Relaxed structures: Ta2InSnS4

A uniaxial stress strained Ta2InSnS4 along [0001]. Positive strain is tensile. The atoms and the rest of the lattice relaxed, so that the only stress is the imposed one.

Ta2InSnS4 (P-6m2), -1.5% uniaxial strain along [0001], relaxed in PBEsol (VASP):
{"group": "P-6m2", "cell": {"a": 3.289, "c": 34.397}, "sites": [["In", "2g", 0, 0, 0.125], ["S", "2g", 0, 0, 0.0449], ["S", "2g", 0, 0, 0.2053], ["S", "2g", 0, 0, 0.2952], ["S", "2g", 0, 0, 0.455], ["Sn", "2g", 0, 0, 0.3749], ["Ta", "1e", "2/3", "1/3", 0], ["Ta", "1f", "2/3", "1/3", 0.5], ["Ta", "2h", "1/3", "2/3", 0.2502]]}

Ta2InSnS4 (P-6m2), -0.75% uniaxial strain along [0001], relaxed in PBEsol (VASP):
{"group": "P-6m2", "cell": {"a": 3.287, "c": 34.659}, "sites": [["In", "2g", 0, 0, 0.1252], ["S", "2g", 0, 0, 0.0447], ["S", "2g", 0, 0, 0.2059], ["S", "2g", 0, 0, 0.2954], ["S", "2g", 0, 0, 0.4552], ["Sn", "2g", 0, 0, 0.375], ["Ta", "1e", "2/3", "1/3", 0], ["Ta", "1f", "2/3", "1/3", 0.5], ["Ta", "2h", "1/3", "2/3", 0.2507]]}

Ta2InSnS4 (P-6m2), +0.75% uniaxial strain along [0001], relaxed in PBEsol (VASP):
{"group": "P-6m2", "cell": {"a": 3.283, "c": 35.183}, "sites": [["In", "2g", 0, 0, 0.1256], ["S", "2g", 0, 0, 0.0444], ["S", "2g", 0, 0, 0.2071], ["S", "2g", 0, 0, 0.2958], ["S", "2g", 0, 0, 0.4556], ["Sn", "2g", 0, 0, 0.3753], ["Ta", "1e", "2/3", "1/3", 0], ["Ta", "1f", "2/3", "1/3", 0.5], ["Ta", "2h", "1/3", "2/3", 0.2514]]}

Ta2InSnS4 (P-6m2), +1.5% uniaxial strain along [0001], relaxed in PBEsol (VASP):
{"group": "P-6m2", "cell": {"a": 3.28, "c": 35.445}, "sites": [["In", "2g", 0, 0, 0.1257], ["S", "2g", 0, 0, 0.0442], ["S", "2g", 0, 0, 0.2077], ["S", "2g", 0, 0, 0.296], ["S", "2g", 0, 0, 0.4558], ["Sn", "2g", 0, 0, 0.3754], ["Ta", "1e", "2/3", "1/3", 0], ["Ta", "1f", "2/3", "1/3", 0.5], ["Ta", "2h", "1/3", "2/3", 0.2518]]}

Ta2InSnS4 (P-6m2), +1.5% uniaxial strain along [0001], other dimensions held, relaxed in PBEsol (VASP):
{"group": "P-6m2", "cell": {"a": 3.285, "c": 35.445}, "sites": [["In", "2g", 0, 0, 0.1257], ["S", "2g", 0, 0, 0.0441], ["S", "2g", 0, 0, 0.2077], ["S", "2g", 0, 0, 0.296], ["S", "2g", 0, 0, 0.4558], ["Sn", "2g", 0, 0, 0.3754], ["Ta", "1e", "2/3", "1/3", 0], ["Ta", "1f", "2/3", "1/3", 0.5], ["Ta", "2h", "1/3", "2/3", 0.2519]]}
